Relaxed structures: WMoS4

In WMoS4, one S atom in 16 (next to 3 Mo) was replaced by Br, Te or Bi. All runs used one cell of 24 atoms, in which the atoms and the lattice relaxed.

WMoS4 (P-6m2), relaxed in HSE06+D3(BJ) (VASP):
{"group": "P-6m2", "cell": {"a": 3.114, "c": 11.877}, "sites": [["Mo", "1c", "1/3", "2/3", 0], ["S", "2g", 0, 0, 0.1302], ["S", "2h", "1/3", "2/3", 0.3686], ["W", "1b", 0, 0, 0.5]]}

Br substituting for S (next to 3 Mo) in WMoS4 (P-6m2), 1 in 16, relaxed in r2SCAN+D3(BJ) (our DFT code):
{"group": "P3m1", "cell": {"a": 6.36, "c": 12.473}, "sites": [["Br", "1b", "1/3", "2/3", 0.3517], ["Mo", "1a", 0, 0, 0.5007], ["Mo", "3d", 0.5043, 0.0087, 0.5009], ["S", "1a", 0, 0, 0.1206], ["S", "1a", 0, 0, 0.8707], ["S", "1b", "1/3", "2/3", 0.6205], ["S", "3d", 0.0003, 0.5001, 0.8708], ["S", "3d", 0.3332, 0.1666, 0.3765], ["S", "3d", 0.3351, 0.1676, 0.6257], ["S", "3d", 0.5004, 0.0008, 0.1204], ["W", "1b", "1/3", "2/3", 0.9958], ["W", "3d", 0.3331, 0.1666, 0.9955]]}

Br substituting for S (next to 3 Mo) in WMoS4 (P-6m2), 1 in 16, relaxed in rVV10 (our DFT code):
{"group": "P3m1", "cell": {"a": 6.449, "c": 12.559}, "sites": [["Br", "1b", "1/3", "2/3", 0.3492], ["Mo", "1a", 0, 0, 0.5011], ["Mo", "3d", 0.5038, 0.0077, 0.5013], ["S", "1a", 0, 0, 0.1217], ["S", "1a", 0, 0, 0.8693], ["S", "1b", "1/3", "2/3", 0.622], ["S", "3d", 0.0003, 0.5002, 0.8695], ["S", "3d", 0.333, 0.1665, 0.3756], ["S", "3d", 0.3352, 0.1676, 0.6272], ["S", "3d", 0.5005, 0.001, 0.1213], ["W", "1b", "1/3", "2/3", 0.9957], ["W", "3d", 0.333, 0.1665, 0.9953]]}

Br substituting for S (next to 3 Mo) in WMoS4 (P-6m2), 1 in 16, relaxed in r2SCAN+rVV10 (our DFT code):
{"group": "P3m1", "cell": {"a": 6.367, "c": 12.556}, "sites": [["Br", "1b", "1/3", "2/3", 0.3523], ["Mo", "1a", 0, 0, 0.5007], ["Mo", "3d", 0.5043, 0.0087, 0.5008], ["S", "1a", 0, 0, 0.12], ["S", "1a", 0, 0, 0.8715], ["S", "1b", "1/3", "2/3", 0.6197], ["S", "3d", 0.0003, 0.5001, 0.8716], ["S", "3d", 0.3332, 0.1666, 0.377], ["S", "3d", 0.3352, 0.1676, 0.625], ["S", "3d", 0.5004, 0.0008, 0.1198], ["W", "1b", "1/3", "2/3", 0.9959], ["W", "3d", 0.3331, 0.1666, 0.9956]]}

Br substituting for S (next to 3 Mo) in WMoS4 (P-6m2), 1 in 16, relaxed in HSE06+D3(BJ) (VASP):
{"group": "P3m1", "cell": {"a": 6.244, "c": 11.968}, "sites": [["Br", "1b", "1/3", "2/3", 0.3492], ["Mo", "1a", 0, 0, 0.5005], ["Mo", "3d", 0.5039, 0.0078, 0.5006], ["S", "1a", 0, 0, 0.1263], ["S", "1a", 0, 0, 0.8653], ["S", "1b", "1/3", "2/3", 0.6262], ["S", "3d", 0.0004, 0.5002, 0.8656], ["S", "3d", 0.3325, 0.1663, 0.3709], ["S", "3d", 0.3352, 0.1676, 0.6303], ["S", "3d", 0.5007, 0.0013, 0.1258], ["W", "1b", "1/3", "2/3", 0.996], ["W", "3d", 0.3329, 0.1665, 0.9956]]}

Te substituting for S (next to 3 Mo) in WMoS4 (P-6m2), 1 in 16, relaxed in r2SCAN+D3(BJ) (our DFT code):
{"group": "P3m1", "cell": {"a": 6.372, "c": 12.625}, "sites": [["Mo", "1a", 0, 0, 0.504], ["Mo", "3d", 0.5026, 0.0051, 0.5045], ["S", "1a", 0, 0, 0.1162], ["S", "1a", 0, 0, 0.8693], ["S", "1b", "1/3", "2/3", 0.6233], ["S", "3d", 0.0004, 0.5002, 0.8694], ["S", "3d", 0.3317, 0.1659, 0.6276], ["S", "3d", 0.3334, 0.1667, 0.3815], ["S", "3d", 0.5008, 0.0015, 0.1155], ["Te", "1b", "1/3", "2/3", 0.3511], ["W", "1b", "1/3", "2/3", 0.993], ["W", "3d", 0.3329, 0.1665, 0.9924]]}

Te substituting for S (next to 3 Mo) in WMoS4 (P-6m2), 1 in 16, relaxed in rVV10 (our DFT code):
{"group": "P3m1", "cell": {"a": 6.464, "c": 12.71}, "sites": [["Mo", "1a", 0, 0, 0.5041], ["Mo", "3d", 0.5026, 0.0051, 0.5047], ["S", "1a", 0, 0, 0.1172], ["S", "1a", 0, 0, 0.8681], ["S", "1b", "1/3", "2/3", 0.6243], ["S", "3d", 0.0004, 0.5002, 0.8683], ["S", "3d", 0.3317, 0.1659, 0.6287], ["S", "3d", 0.3334, 0.1667, 0.3807], ["S", "3d", 0.5008, 0.0016, 0.1165], ["Te", "1b", "1/3", "2/3", 0.3494], ["W", "1b", "1/3", "2/3", 0.9929], ["W", "3d", 0.3329, 0.1664, 0.9923]]}

Te substituting for S (next to 3 Mo) in WMoS4 (P-6m2), 1 in 16, relaxed in r2SCAN+rVV10 (our DFT code):
{"group": "P3m1", "cell": {"a": 6.378, "c": 12.72}, "sites": [["Mo", "1a", 0, 0, 0.504], ["Mo", "3d", 0.5025, 0.0051, 0.5046], ["S", "1a", 0, 0, 0.1153], ["S", "1a", 0, 0, 0.87], ["S", "1b", "1/3", "2/3", 0.6226], ["S", "3d", 0.0004, 0.5002, 0.8701], ["S", "3d", 0.3318, 0.1659, 0.6269], ["S", "3d", 0.3333, 0.1667, 0.3823], ["S", "3d", 0.5007, 0.0014, 0.1147], ["Te", "1b", "1/3", "2/3", 0.352], ["W", "1b", "1/3", "2/3", 0.9929], ["W", "3d", 0.333, 0.1665, 0.9924]]}

Te substituting for S (next to 3 Mo) in WMoS4 (P-6m2), 1 in 16, relaxed in HSE06+D3(BJ) (VASP):
{"group": "P3m1", "cell": {"a": 6.259, "c": 12.083}, "sites": [["Mo", "1a", 0, 0, 0.5031], ["Mo", "3d", 0.5025, 0.005, 0.5041], ["S", "1a", 0, 0, 0.1226], ["S", "1a", 0, 0, 0.8643], ["S", "1b", "1/3", "2/3", 0.6281], ["S", "3d", 0.0006, 0.5003, 0.8646], ["S", "3d", 0.3314, 0.1657, 0.6318], ["S", "3d", 0.3338, 0.1669, 0.3755], ["S", "3d", 0.5012, 0.0024, 0.1217], ["Te", "1b", "1/3", "2/3", 0.3456], ["W", "1b", "1/3", "2/3", 0.9938], ["W", "3d", 0.3328, 0.1664, 0.993]]}

Bi substituting for S (next to 3 Mo) in WMoS4 (P-6m2), 1 in 16, spin-polarized, relaxed in r2SCAN+D3(BJ) (our DFT code):
{"group": "P3m1", "cell": {"a": 6.356, "c": 12.788}, "sites": [["Bi", "1b", "1/3", "2/3", 0.3375], ["Mo", "1a", 0, 0, 0.508], ["Mo", "3d", 0.5004, 0.0008, 0.5091], ["S", "1a", 0, 0, 0.1123], ["S", "1a", 0, 0, 0.8679], ["S", "1b", "1/3", "2/3", 0.627], ["S", "3d", 0.0004, 0.5002, 0.8681], ["S", "3d", 0.3318, 0.1659, 0.3873], ["S", "3d", 0.3326, 0.1663, 0.6298], ["S", "3d", 0.5008, 0.0017, 0.1115], ["W", "1b", "1/3", "2/3", 0.9903], ["W", "3d", 0.3328, 0.1664, 0.9897]]}

Bi substituting for S (next to 3 Mo) in WMoS4 (P-6m2), 1 in 16, spin-polarized, relaxed in rVV10 (our DFT code):
{"group": "P3m1", "cell": {"a": 6.449, "c": 12.879}, "sites": [["Bi", "1b", "1/3", "2/3", 0.3359], ["Mo", "1a", 0, 0, 0.5082], ["Mo", "3d", 0.5005, 0.001, 0.5096], ["S", "1a", 0, 0, 0.1131], ["S", "1a", 0, 0, 0.8666], ["S", "1b", "1/3", "2/3", 0.6282], ["S", "3d", 0.0004, 0.5002, 0.8668], ["S", "3d", 0.3318, 0.1659, 0.3867], ["S", "3d", 0.3324, 0.1662, 0.6311], ["S", "3d", 0.5009, 0.0018, 0.1122], ["W", "1b", "1/3", "2/3", 0.99], ["W", "3d", 0.3327, 0.1663, 0.9894]]}

Bi substituting for S (next to 3 Mo) in WMoS4 (P-6m2), 1 in 16, spin-polarized, relaxed in r2SCAN+rVV10 (our DFT code):
{"group": "P3m1", "cell": {"a": 6.361, "c": 12.893}, "sites": [["Bi", "1b", "1/3", "2/3", 0.3386], ["Mo", "1a", 0, 0, 0.5082], ["Mo", "3d", 0.5004, 0.0007, 0.5092], ["S", "1a", 0, 0, 0.1113], ["S", "1a", 0, 0, 0.8686], ["S", "1b", "1/3", "2/3", 0.6263], ["S", "3d", 0.0004, 0.5002, 0.8688], ["S", "3d", 0.3317, 0.1659, 0.3883], ["S", "3d", 0.3327, 0.1664, 0.6291], ["S", "3d", 0.5008, 0.0016, 0.1105], ["W", "1b", "1/3", "2/3", 0.9902], ["W", "3d", 0.3328, 0.1664, 0.9896]]}

Bi substituting for S (next to 3 Mo) in WMoS4 (P-6m2), 1 in 16, spin-polarized, relaxed in HSE06+D3(BJ) (VASP):
{"group": "P3m1", "cell": {"a": 6.245, "c": 12.227}, "sites": [["Bi", "1b", "1/3", "2/3", 0.3332], ["Mo", "1a", 0, 0, 0.5073], ["Mo", "3d", 0.5009, 0.0018, 0.5093], ["S", "1a", 0, 0, 0.1186], ["S", "1a", 0, 0, 0.8625], ["S", "1b", "1/3", "2/3", 0.632], ["S", "3d", 0.0006, 0.5003, 0.8628], ["S", "3d", 0.3322, 0.1661, 0.3813], ["S", "3d", 0.3323, 0.1661, 0.6345], ["S", "3d", 0.5013, 0.0026, 0.1172], ["W", "1b", "1/3", "2/3", 0.9907], ["W", "3d", 0.3325, 0.1663, 0.9899]]}
